Crystal record: LaZnSbSe (P4/nmm)

LaZnSbSe was derived from LaZnSbO (P4/nmm) by replacing O by Se.

Our DFT code relaxed the cell in PBE, with our DFT code's soft PAW datasets, plane waves to 420 eV, Gaussian smearing of 0.1 eV. A copy was also relaxed with the machine-learned potential SevenNet-l3i5 and r2SCAN (our DFT code).

Computing times, on virtual CPUs of a shared Intel Xeon (Granite Rapids) server
Method | k-points | One run
PBE (our DFT code) | 8×8×4 | 2.5 min on 1 CPU
r2SCAN (our DFT code) | 8×8×4 | 3.1 min on 1 CPU
HSEsol (VASP) | 4×4×2 | not given
SevenNet-l3i5 | n/a | under 1 s on 1 CPU
One run is the wall time to compute the 8-atom cell from scratch, at fixed geometry with those k-points, plus any analysis of its bands, orbitals and charges, which differs between methods.

The cell's proportions changed by 27% as it relaxed. The density of states is a broadened average over interpolated bands, and can be 20% or more from the value at the Fermi level itself. The orbitals' densities at the program's own Fermi level add up to more than the PBE density of states. Two such values in three are over 10% too low, and some by half. PBE: This metal's shear constants change too much with the k-mesh or smearing to give.

The crystal is tetragonal (P4/nmm). Its primitive cell in POSCAR format:
LaZnSbSe
1.0
4.9162 0 0
0 4.9162 0
0 0 8.8042
Se Zn Sb La
2 2 2 2
Direct
0.5 0.5 0
0 0 0
0 0 0.5
0.5 0.5 0.5
0.5 0 0.6483
0 0.5 0.3517
0 0.5 0.8131
0.5 0 0.1869

Formation energy (eV/atom): PBE gives −0.949, SevenNet-l3i5 gives −1.039, r2SCAN gives −1.111
Volume per atom (Å³): PBE gives 26.60, SevenNet-l3i5 gives 25.81, r2SCAN gives 26.52
Bulk modulus (GPa): PBE gives 36, SevenNet-l3i5 gives 53, r2SCAN gives 40
Density of states at E_F (states/eV per atom): PBE gives 0.18, r2SCAN gives 0.17
Highest phonon at Γ (cm⁻¹): PBE gives 174, SevenNet-l3i5 gives 162, r2SCAN gives 185

It has no band gap in PBE.

At 0 K, SevenNet-l3i5 finds no imaginary vibration in a supercell of 64 atoms.